Monoclinic Mg2ZnCd3SeSTe4 from first principles

This crystal was built from Mg3Cd3S2Te4 (Cm; itself made from CdTe by substitution) by making a 1 + 1 superlattice of S and Se (001) planes ({101} on the underlying tetragonal axes), then replacing 33.3% of the Mg by Zn in an ordered pattern.

Method
The geometry is from r2SCAN (VASP, 450 eV cutoff) under symmetry constraints. Single-point runs followed with the hybrid HSE06 (VASP). Values from PBEsol (VASP) follow a separate relaxation.

Computing times, on virtual CPUs of a shared AMD EPYC server
Method | k-points | One run
r2SCAN (VASP) | 6×3×6 | not given
r2SCAN (GPAW) | 6×3×6 | 41 min on 8 CPUs
PBEsol (VASP) | 6×3×6 | not given
mBJ (VASP) | 6×3×6 | not given
HSE12s (VASP) | 3×2×3 | not given
HSE06 (VASP) | 3×2×3 | not given
One run is the wall time to compute the 12-atom cell from scratch, at fixed geometry with those k-points, plus any analysis of its bands, orbitals and charges, which differs between methods.

Spin-orbit coupling is left out of the properties listed below, though the crystal holds Te. The formation energy's elemental references include the S8 molecule.

Properties
Property | Method and value
Band gap (eV) | r2SCAN gives 1.52, HSE06 gives 1.91, PBEsol gives 0.96
Formation energy (eV/atom) | r2SCAN gives −0.820, PBEsol gives −0.622
Volume per atom (Å³) | r2SCAN gives 30.44, PBEsol gives 29.84
Harmonic-mean electron mass (m_e) | r2SCAN gives 0.140, PBEsol gives 0.102

In r2SCAN the gap is direct; the valence edge is mainly Te p.

Stability
At 0 K, the machine-learned potential MACE-MPA-0 finds no imaginary vibration in a supercell of 24 atoms.

Structure
The crystal is monoclinic (Cm). Its primitive cell in fractional coordinates:
a, b, c = 4.431, 8.881, 9.799 Å; α, β, γ = 103.09°, 103.07°, 90°
Zn 0.3234 0.1609 0.6468
Mg 0.6829 0.3459 0.3657
Mg 0.6806 0.8361 0.3611
Se 0.7541 0.1258 0.5083
S 0.7449 0.6237 0.4898
Cd 0 0.0027 0
Cd 0.9994 0.4968 0.9989
Cd 0.3187 0.6602 0.6373
Te 0.0906 0.795 0.1811
Te 0.0938 0.297 0.1875
Te 0.4054 0.444 0.8109
Te 0.4063 0.9618 0.8126